Relaxed structures: VW8

Films of VW8 with (110) faces were cut to different thicknesses. Each has the bulk's composition, and bare surfaces. The in-plane lattice was held at the bulk's, and all atoms relaxed.

VW8 (I4/mmm), relaxed in r2SCAN+rVV10:
{"group": "I4/mmm", "cell": {"a": 9.422, "c": 3.144}, "sites": [["V", "2a", 0, 0, 0], ["W", "8h", 0.1652, 0.1652, 0.5], ["W", "8i", 0, 0.3321, 0]]}

The (110) surface of VW8 (I4/mmm), 6.6 Å film, relaxed in r2SCAN:
9
Lattice="6.8624 0.0009 0 -0.7241 3.0673 0 0 0 17.413" pbc="T T F"
W 4.349 1.027 6.547
W 1.789 2.041 6.547
W 0 0 6.58
W 2.15 0.508 8.706
V -0.362 1.534 8.706
W 3.988 2.561 8.706
W 0 0 10.833
W 4.349 1.027 10.866
W 1.789 2.041 10.866

The (110) surface of VW8 (I4/mmm), 6.6 Å film, relaxed in PBEsol:
9
Lattice="6.8277 0 0 -0.7208 3.0534 0 0 0 17.413" pbc="T T F"
W 0 0 6.597
W 4.325 1.021 6.558
W 1.782 2.032 6.558
W 2.139 0.505 8.706
V -0.36 1.527 8.706
W 3.968 2.549 8.706
W 0 0 10.816
W 4.325 1.021 10.855
W 1.782 2.032 10.855

The (110) surface of VW8 (I4/mmm), 6.6 Å film, relaxed in r2SCAN+rVV10:
9
Lattice="6.8454 0.0008 0 -0.7223 3.0598 0 0 0 17.413" pbc="T T F"
W 4.338 1.024 6.548
W 1.785 2.037 6.548
W 0 0 6.582
W 2.145 0.506 8.706
V -0.361 1.53 8.706
W 3.978 2.554 8.706
W 0 0 10.831
W 4.338 1.024 10.865
W 1.785 2.037 10.865

The (110) surface of VW8 (I4/mmm), 13.3 Å film, relaxed in r2SCAN:
18
Lattice="6.8624 0.0009 0 -0.7241 3.0673 0 0 0 24.0581" pbc="T T F"
W 4.351 1.027 6.539
W 1.787 2.041 6.539
W 0 0 6.572
W 2.15 0.507 8.683
V -0.362 1.534 8.696
W 3.989 2.561 8.683
W 0 0 10.9
W 4.341 1.025 10.911
W 1.798 2.043 10.911
W 2.16 0.51 13.147
W 3.978 2.558 13.147
W -0.362 1.534 13.158
V 0 0 15.362
W 4.351 1.027 15.376
W 1.788 2.041 15.376
W 2.149 0.507 17.52
W -0.362 1.534 17.486
W 3.989 2.561 17.52

The (110) surface of VW8 (I4/mmm), 13.3 Å film, relaxed in PBEsol:
18
Lattice="6.8277 0 0 -0.7208 3.0534 0 0 0 24.0581" pbc="T T F"
W 0 0 6.603
W 4.328 1.022 6.565
W 1.779 2.032 6.565
W 2.137 0.504 8.699
V -0.36 1.527 8.71
W 3.97 2.549 8.699
W 0 0 10.903
W 4.319 1.02 10.915
W 1.788 2.034 10.915
W 2.149 0.507 13.143
W 3.958 2.546 13.143
W -0.36 1.527 13.155
V 0 0 15.349
W 4.33 1.022 15.359
W 1.777 2.031 15.359
W 2.139 0.505 17.493
W -0.36 1.527 17.456
W 3.967 2.548 17.493

The (110) surface of VW8 (I4/mmm), 13.3 Å film, relaxed in r2SCAN+rVV10:
18
Lattice="6.8454 0.0008 0 -0.7223 3.0598 0 0 0 24.0581" pbc="T T F"
W 4.34 1.025 6.547
W 1.783 2.036 6.547
W 0 0 6.581
W 2.144 0.506 8.69
V -0.361 1.53 8.703
W 3.979 2.554 8.69
W 0 0 10.902
W 4.33 1.022 10.914
W 1.793 2.039 10.914
W 2.155 0.509 13.144
W 3.969 2.552 13.144
W -0.361 1.53 13.156
V 0 0 15.355
W 4.34 1.025 15.368
W 1.783 2.036 15.368
W 2.144 0.506 17.511
W -0.361 1.53 17.477
W 3.979 2.554 17.511

The (110) surface of VW8 (I4/mmm), 19.9 Å film, relaxed in r2SCAN:
27
Lattice="6.8624 0.0009 0 -0.7241 3.0673 0 0 0 30.7033" pbc="T T F"
W 4.351 1.027 6.526
W 1.787 2.041 6.526
W 0 0 6.562
W 2.15 0.508 8.67
V -0.362 1.534 8.683
W 3.988 2.561 8.67
W 0 0 10.885
W 4.34 1.025 10.897
W 1.798 2.044 10.897
W 2.158 0.51 13.135
W -0.362 1.534 13.143
W 3.98 2.559 13.135
V 0 0 15.352
W 4.351 1.027 15.352
W 1.787 2.041 15.352
W 2.158 0.51 17.568
W -0.362 1.534 17.56
W 3.98 2.559 17.568
W 0 0 19.818
W 4.34 1.025 19.806
W 1.798 2.044 19.806
W 2.15 0.508 22.033
V -0.362 1.534 22.02
W 3.988 2.561 22.033
W 0 0 24.141
W 4.351 1.027 24.177
W 1.787 2.041 24.177

The (110) surface of VW8 (I4/mmm), 19.9 Å film, relaxed in PBEsol:
27
Lattice="6.8277 0 0 -0.7208 3.0534 0 0 0 30.7033" pbc="T T F"
W 0 0 6.609
W 4.328 1.022 6.569
W 1.779 2.032 6.569
W 2.137 0.505 8.702
V -0.36 1.527 8.712
W 3.969 2.549 8.702
W 0 0 10.904
W 4.318 1.019 10.916
W 1.789 2.034 10.916
W 2.147 0.507 13.146
W 3.96 2.547 13.146
W -0.36 1.527 13.155
V 0 0 15.352
W 4.331 1.022 15.352
W 1.776 2.031 15.352
W -0.36 1.527 17.548
W 2.147 0.507 17.557
W 3.96 2.547 17.557
W 0 0 19.8
W 4.318 1.019 19.787
W 1.789 2.034 19.787
W 2.137 0.505 22.002
V -0.36 1.527 21.991
W 3.969 2.549 22.002
W 0 0 24.094
W 4.328 1.022 24.135
W 1.779 2.032 24.135

The (110) surface of VW8 (I4/mmm), 19.9 Å film, relaxed in r2SCAN+rVV10:
27
Lattice="6.8454 0.0008 0 -0.7223 3.0598 0 0 0 30.7033" pbc="T T F"
W 4.34 1.024 6.541
W 1.783 2.036 6.541
W 0 0 6.578
W 2.144 0.506 8.685
V -0.361 1.53 8.698
W 3.979 2.554 8.685
W 0 0 10.895
W 4.329 1.022 10.907
W 1.794 2.039 10.907
W 2.153 0.508 13.14
W -0.361 1.53 13.149
W 3.97 2.552 13.14
V 0 0 15.352
W 4.341 1.025 15.352
W 1.782 2.036 15.352
W 2.153 0.508 17.563
W -0.361 1.53 17.554
W 3.97 2.552 17.563
W 0 0 19.808
W 4.329 1.022 19.796
W 1.794 2.039 19.796
W 2.144 0.506 22.018
V -0.361 1.53 22.005
W 3.979 2.554 22.018
W 0 0 24.125
W 4.34 1.024 24.162
W 1.783 2.036 24.162
